Computed properties of Ba3Ag2Sn2 (C2/m)

The starting structure is a calculated one from the Alexandria database (agm005557376).

How was it computed?
We optimised the atoms and lattice with plane-wave r2SCAN in our DFT code, keeping the symmetry. We then ran the hybrid HSE06 (our DFT code) on the result. For comparison we relaxed it with PBEsol (our DFT code).

Computing times, on virtual CPUs of a shared AMD EPYC server
Method | k-points | One run
r2SCAN (our DFT code) | 8×8×5 | 2.5 min on 1 CPU
r2SCAN (VASP) | 8×8×5 | not given
PBEsol (our DFT code) | 8×8×5 | 81 s on 1 CPU
r2SCAN+SOC (our DFT code) | 8×8×5 | 89 s on 4 CPUs
HSE06 (our DFT code) | 8×8×5 | 49 s on 12 CPUs
HSE12 (our DFT code) | 8×8×5 | 55 s on 12 CPUs
One run is the wall time to compute the 7-atom cell from scratch, at fixed geometry with those k-points, plus any analysis of its bands, orbitals and charges, which differs between methods.

HSE06 tends to make a metal's bands too wide and its moments too large, so a GGA is often nearer to measurement. The density of states is a broadened average over interpolated bands, and can be 20% or more from the value at the Fermi level itself.

Where are the atoms?
The crystal is monoclinic (C2/m). Its primitive cell in JSON:
{"lattice_angstrom": [[6.285, -2.5154, -0.0052], [6.285, 2.5154, -0.0052], [-2.8287, 0.0, 7.9082]], "species": ["Ag", "Ag", "Sn", "Sn", "Ba", "Ba", "Ba"], "fractional": [[0.309, 0.309, 0.0705], [0.6911, 0.6911, 0.9295], [0.473, 0.473, 0.6574], [0.527, 0.527, 0.3426], [0.0, 0.0, 0.0], [0.1783, 0.1783, 0.6435], [0.8217, 0.8217, 0.3565]]}

What does the calculation predict?
Formation energy (eV/atom): r2SCAN gives −0.558, PBEsol gives −0.492
Volume per atom (Å³): r2SCAN gives 35.71, PBEsol gives 33.91
Bulk modulus (GPa): PBEsol gives 32
Density of states at E_F (states/eV per atom): r2SCAN gives 0.57, HSE06 gives 0.49, PBEsol gives 0.61
Shear modulus (GPa): PBEsol gives 14
Debye temperature from elasticity (K): PBEsol gives 155

It has no band gap in r2SCAN. It has none in HSE06 or HSE12 either.

What is known of its stability?
At 0 K, PBEsol finds no imaginary vibration at the zone centre.